Relaxed structures: Ba2Mg3AlGe4

One point defect at a time was put into Ba2Mg3AlGe4: Ba vacancy; Ba interstitial. The perfect cell has 30 atoms. Its lattice was held, and the atoms relaxed.

A neutral Ba vacancy in Ba2Mg3AlGe4 (P-4m2), 30-atom cell, relaxed in r2SCAN:
29
Lattice="4.6782 4.6782 0 -4.6782 9.3564 0 0 0 11.0442" pbc="T T T"
Al 2.287 2.354 0.03
Mg 0.058 0.106 0.09
Mg 0.015 4.538 0.128
Al 2.425 7.017 0.062
Ge 2.392 4.65 1.318
Ge -2.339 4.693 1.435
Ge -2.274 9.366 1.389
Ba -0.046 7.066 2.733
Ba 0.037 11.619 2.792
Mg 1.902 4.296 3.856
Mg -2.812 9.647 4.034
Mg 2.457 9.063 4.165
Ge 2.269 6.62 5.437
Ge -0.274 9.349 5.417
Ge 4.215 4.607 5.463
Ge -2.052 7.055 5.451
Ge -0.033 5.018 5.628
Ge -2.052 11.706 5.62
Mg 0.038 2.41 6.677
Mg 0.276 11.67 6.922
Mg 0.144 7.231 7.092
Ba -2.182 4.712 8.318
Ba 2.37 4.669 8.337
Ba -2.334 9.452 8.291
Ge 0.001 2.339 9.52
Ge 0.058 11.742 9.634
Ge 0.044 6.988 9.732
Al -2.331 7.04 11.043
Mg 0.052 9.384 11.018

A neutral Ba vacancy in Ba2Mg3AlGe4 (P-4m2), 30-atom cell, relaxed in PBEsol:
29
Lattice="4.6311 4.6311 0 -4.6311 9.2621 0 0 0 10.98" pbc="T T T"
Al 2.298 2.339 0.015
Al -2.293 6.973 0.011
Mg 0.085 0.109 0.078
Mg 0.046 4.489 0.139
Al 2.411 6.96 0.066
Ge 2.412 4.618 1.34
Ge -2.219 9.276 1.384
Ge -2.289 4.657 1.451
Ba -0.031 6.991 2.697
Ba 0.035 11.509 2.75
Mg 1.714 4.087 3.795
Mg -2.844 9.581 3.979
Mg 2.4 8.988 4.175
Ge 2.223 6.487 5.341
Ge 4.122 4.532 5.399
Ge -2.018 7.028 5.398
Ge -0.307 9.277 5.351
Ge -0.045 4.985 5.638
Ge -2.033 11.56 5.625
Mg 0.001 2.365 6.648
Mg 0.312 11.558 6.889
Mg 0.19 7.22 7.06
Ba 2.342 4.622 8.299
Ba -2.126 4.698 8.32
Ba -2.295 9.362 8.271
Ge 0.002 2.317 9.449
Ge 0.054 11.636 9.574
Ge 0.062 6.909 9.679
Mg 0.081 9.294 10.95

A neutral Ba interstitial in Ba2Mg3AlGe4 (P-4m2), 30-atom cell, relaxed in r2SCAN:
31
Lattice="4.6782 4.6782 0 -4.6782 9.3564 0 0 0 11.0442" pbc="T T T"
Mg 0 0 0.07
Mg 0.084 4.76 0.092
Al -2.3 6.93 0.085
Al 2.3 7.105 0.085
Mg -0.084 9.275 0.092
Ba 2.339 2.339 0.463
Ge -2.339 4.678 1.309
Ge 2.393 5.123 1.653
Ge -2.393 8.912 1.653
Ba 0 7.017 2.896
Ba -0.012 2.306 3.138
Ba 0.012 11.728 3.138
Mg -2.339 4.678 3.88
Mg 2.279 4.828 4.445
Mg -2.279 9.206 4.445
Ge -0.25 4.836 5.541
Ge 0.25 9.199 5.541
Ge -2.202 6.697 5.551
Ge 2.202 7.338 5.551
Ge 0 0 5.688
Ge 2.339 2.339 5.741
Mg -0.072 2.495 6.807
Mg 0.072 11.54 6.807
Mg 0 7.017 7
Ba 2.384 5.241 8.196
Ba -2.384 8.793 8.196
Al 2.339 2.339 8.331
Ba -2.339 4.678 8.382
Ge -0.039 2.43 9.546
Ge 0.039 11.605 9.546
Ge 0 7.017 9.709

A neutral Ba interstitial in Ba2Mg3AlGe4 (P-4m2), 30-atom cell, relaxed in PBEsol:
31
Lattice="4.6311 4.6311 0 -4.6311 9.2621 0 0 0 10.98" pbc="T T T"
Mg 0 0 0.074
Mg 0.104 4.709 0.098
Al -2.282 6.867 0.058
Al 2.282 7.026 0.058
Mg -0.104 9.184 0.098
Ba 2.316 2.316 0.499
Ge -2.316 4.631 1.28
Ge 2.376 5.078 1.659
Ge -2.376 8.815 1.659
Ba 0 6.947 2.877
Ba -0.001 2.292 3.101
Ba 0.001 11.601 3.101
Mg -2.316 4.631 3.826
Mg 2.255 4.768 4.384
Mg -2.255 9.125 4.384
Ge -0.241 4.764 5.501
Ge -2.214 6.637 5.513
Ge 2.214 7.256 5.513
Ge 0.241 9.13 5.501
Ge 0 0 5.655
Ge 2.316 2.316 5.695
Mg -0.062 2.468 6.809
Mg 0.062 11.426 6.809
Mg 0 6.947 6.949
Ba 2.354 5.184 8.139
Ba -2.354 8.709 8.139
Ba -2.316 4.631 8.335
Al 2.316 2.316 8.362
Ge -0.055 2.401 9.519
Ge 0.055 11.493 9.519
Ge 0 6.947 9.627
